Triclinic Na2CoMo2O8 from first principles

The starting structure is that of Li2NiW2O8 (P-1), with Ni replaced by Co, Li replaced by Na, and W replaced by Mo.

VASP relaxed the atoms and the lattice in PBE+U, with PBE PAW potentials (O, Na_pv, Co, Mo_pv), a 520 eV cutoff, Gaussian smearing of 0.05 eV, U = 3.32 eV on Co d, U = 4.38 eV on Mo d and 5×4×2 k-points along the computed cell's own vectors. r2SCAN was run once at that geometry, with no U, from the same starting spins. The spins are collinear and spin–orbit coupling is left out, so no moment has an orbital part. An atom's moment is the part within a sphere round it, so the atoms' moments needn't add up to the cell's. In a test, such moments on V to Ni lay typically 0.2 to 0.4 μB from measured ordered moments. In a test, a search of spin orders like the one below ended with antiparallel spins for three in four known antiferromagnets, and with parallel ones for seven in eight ferromagnets.

Computing times, on virtual CPUs of a shared Intel Xeon server
Method | k-points | Work | Runs | Total CPU time
PBE+U (VASP) | 5×4×2 | 1 cell of 26 atoms, relaxed | 9 | 19 h
r2SCAN (VASP) | 5×4×2 | 1 cell of 26 atoms, fixed geometry | 1 | 4.1 h
A total includes any relaxation, mostly from another method's geometry, and further runs for band edges, spin states, other properties or references, whose cells and meshes can differ.

The PBE+U formation energy is against the pure elements, each relaxed by the same method but with no U on Co or Mo. It includes the fitted corrections of Wang et al. (2021) that the Materials Project uses: −0.687 eV for each O, −1.638 eV for each Co and −3.202 eV for each Mo. In a test on known compounds, such values lay typically 0.05 eV per atom from measured enthalpies, and over 0.18 in one case of ten. It doesn't show whether the crystal is stable against other compounds.

The crystal is triclinic (P-1). Its 26-atom cell in extended XYZ format, in Å:
26
Lattice="5.101 0.0142 0.1514 -2.5424 5.476 0.3077 -1.9671 -0.1418 11.431" pbc="T T T"
O 1.866 1.915 1.832
O 3.53 0.773 4.264
O -0.203 3.144 3.715
O -2.044 5.006 2.538
O 2.468 3.414 5.072
O 0.386 4.75 1.332
O -0.283 1.258 0.275
O 0.578 1.416 5.67
O -2.939 4.576 7.626
O -1.275 3.433 10.058
O 2.635 0.342 9.352
O 0.794 2.204 8.175
O 0.205 0.598 10.558
O -1.876 1.934 6.818
O 0.013 3.932 6.221
O 0.874 4.09 11.615
Na -1.128 5.294 4.581
Na -1.118 2.856 1.672
Na 1.71 2.492 10.218
Na 1.72 0.054 7.309
Co 1.427 4.082 3.202
Co -0.836 1.266 8.688
Mo -0.957 2.106 5.038
Mo 1.253 0.568 0.907
Mo -0.661 4.78 10.983
Mo 1.549 3.242 6.852

Spin moments in μB, in the same order of atoms:
PBE+U: 0.01 0.01 0.02 0.02 0.02 0.02 0.00 0.00 −0.01 −0.01 −0.02 −0.02 −0.02 −0.02 0.00 0.00 0.00 0.00 0.00 0.00 2.72 −2.72 0.02 0.02 −0.02 −0.02
r2SCAN: 0.01 0.01 0.04 0.04 0.03 0.03 0.01 0.01 −0.01 −0.01 −0.04 −0.04 −0.03 −0.03 −0.01 −0.01 0.00 0.00 0.00 0.00 2.68 −2.68 0.01 0.01 −0.01 −0.01

Net spin moment of the 26-atom cell: PBE+U gives 0.00 μB, r2SCAN gives 0.00 μB
Formation energy: PBE+U gives −1.979 eV/atom
Volume: PBE+U gives 12.37 Å³ per atom

In PBE+U the state given has antiparallel spins that cancel, and a gap at the computed k-points. Its spins started with sizes of 4 μB on Co. The cell was doubled to hold this order. The crystal was first relaxed from a start with parallel spins, and two other patterns of signs were then tried at that geometry. The lower lay 6 meV per atom of Co below the first state, so it was relaxed in its turn and is the one given. The first had parallel spins, with a net moment of 6.00 μB for this cell. So small a difference leaves the true order open. The relaxation kept the symmetry of the atoms and their starting spins. Any distortions of under 0.02 Å were then averaged out.